Relaxed structures: CaCl2

In CaCl2, every Ca atom was replaced by Zn or Sr. Each began in the structure of CaCl2, and the atoms and the lattice relaxed within its symmetry.

CaCl2 (Pnnm), relaxed in PBEsol+D3 (GPAW):
{"group": "Pnnm", "cell": {"a": 6.086, "b": 6.313, "c": 4.103}, "sites": [["Ca", "2a", 0, 0, 0], ["Cl", "4g", 0.2436, 0.151, 0.5]]}

ZnCl2 (Pnnm), unstable to distortion according to a learned potential, relaxed in PBEsol+D3 (GPAW):
{"group": "Pnnm", "cell": {"a": 5.586, "b": 5.958, "c": 3.528}, "sites": [["Cl", "4g", 0.2349, 0.1574, 0.5], ["Zn", "2a", 0, 0, 0]]}

SrCl2 (Pnnm), held on the lattice of CaCl2, relaxed in PBEsol+D3 (GPAW):
{"group": "Pnnm", "cell": {"a": 6.089, "b": 6.31, "c": 4.103}, "sites": [["Cl", "4g", 0.228, 0.6235, 0], ["Sr", "2a", 0, 0, 0]]}
